Relaxed structures: ScVFe4

One point defect at a time was put into ScVFe4: Fe vacancy; C interstitial. The perfect cell has 24 atoms. Its lattice was held, and the atoms relaxed.

ScVFe4 (F-43m), spin-polarized, relaxed in r2SCAN+rVV10 (doubtful):
{"group": "F-43m", "cell": {"a": 6.884}, "sites": [["Fe", "16e", 0.1247, 0.1247, 0.3753], ["Sc", "4a", 0, 0, 0], ["V", "4d", 0.25, 0.25, 0.75]]}

A neutral Fe vacancy in ScVFe4 (F-43m), 24-atom cell, spin-polarized, relaxed in r2SCAN (doubtful):
{"group": "R3m", "cell": {"a": 9.773, "c": 11.97}, "sites": [["Fe", "9b", 0, 0.5, 0.6254], ["Fe", "9b", 0.0832, 0.1665, 0.7882], ["Fe", "9b", 0.164, 0.082, 0.4619], ["Fe", "18c", 0.0002, 0.251, 0.1254], ["Sc", "3a", 0, 0, 0.9992], ["Sc", "9b", 0.1667, 0.3334, 0.3332], ["V", "3a", 0, 0, 0.2507], ["V", "9b", 0.1693, 0.3386, 0.5825]]}

A neutral Fe vacancy in ScVFe4 (F-43m), 24-atom cell, spin-polarized, relaxed in PBEsol (doubtful):
{"group": "R3m", "cell": {"a": 9.47, "c": 11.598}, "sites": [["Fe", "9b", 0.082, 0.164, 0.7976], ["Fe", "9b", 0.1621, 0.0811, 0.4591], ["Fe", "9b", 0.17, 0.3399, 0.9587], ["Fe", "18c", 0.0818, 0.4145, 0.7907], ["Sc", "3a", 0, 0, 0.0074], ["Sc", "9b", 0.1736, 0.3473, 0.33], ["V", "3a", 0, 0, 0.2563], ["V", "9b", 0.1726, 0.3453, 0.5771]]}

A neutral Fe vacancy in ScVFe4 (F-43m), 24-atom cell, spin-polarized, relaxed in r2SCAN+rVV10 (doubtful):
{"group": "R3m", "cell": {"a": 9.735, "c": 11.923}, "sites": [["Fe", "9b", 0.0001, 0.5, 0.6254], ["Fe", "9b", 0.0833, 0.1666, 0.7869], ["Fe", "9b", 0.1639, 0.0819, 0.4627], ["Fe", "18c", 0.0002, 0.2509, 0.1255], ["Sc", "3a", 0, 0, 0.9988], ["Sc", "9b", 0.0007, 0.5004, 0], ["V", "3a", 0, 0, 0.2503], ["V", "9b", 0.1692, 0.3385, 0.5828]]}

A neutral C interstitial in ScVFe4 (F-43m), 24-atom cell, spin-polarized, relaxed in r2SCAN (doubtful):
{"group": "R3m", "cell": {"a": 9.773, "c": 11.97}, "sites": [["C", "3a", 0, 0, 0.6394], ["Fe", "3a", 0, 0, 0.3731], ["Fe", "9b", 0.0864, 0.1729, 0.5317], ["Fe", "9b", 0.1678, 0.3357, 0.7147], ["Fe", "9b", 0.1682, 0.0841, 0.2137], ["Fe", "18c", 0.0006, 0.2499, 0.8813], ["Sc", "3a", 0, 0, 0.0163], ["Sc", "9b", 0.177, 0.354, 0.3356], ["V", "3a", 0, 0, 0.795], ["V", "9b", 0.1693, 0.3386, 0.0837]]}

A neutral C interstitial in ScVFe4 (F-43m), 24-atom cell, spin-polarized, relaxed in PBEsol (doubtful):
{"group": "R3m", "cell": {"a": 9.47, "c": 11.598}, "sites": [["C", "3a", 0, 0, 0.6347], ["Fe", "3a", 0, 0, 0.3726], ["Fe", "9b", 0.0875, 0.175, 0.5294], ["Fe", "9b", 0.1679, 0.3358, 0.7153], ["Fe", "9b", 0.17, 0.085, 0.2159], ["Fe", "18c", 0.0005, 0.2501, 0.882], ["Sc", "3a", 0, 0, 0.0207], ["Sc", "9b", 0.1768, 0.3536, 0.3337], ["V", "3a", 0, 0, 0.7987], ["V", "9b", 0.171, 0.342, 0.0828]]}

A neutral C interstitial in ScVFe4 (F-43m), 24-atom cell, spin-polarized, relaxed in r2SCAN+rVV10 (doubtful):
{"group": "R3m", "cell": {"a": 9.735, "c": 11.923}, "sites": [["C", "3a", 0, 0, 0.6395], ["Fe", "3a", 0, 0, 0.3731], ["Fe", "9b", 0.0865, 0.173, 0.5315], ["Fe", "9b", 0.1677, 0.3354, 0.7147], ["Fe", "9b", 0.1682, 0.0841, 0.2136], ["Fe", "18c", 0.0006, 0.2501, 0.8814], ["Sc", "3a", 0, 0, 0.0164], ["Sc", "9b", 0.1769, 0.3539, 0.3355], ["V", "3a", 0, 0, 0.7956], ["V", "9b", 0.1692, 0.3385, 0.0838]]}
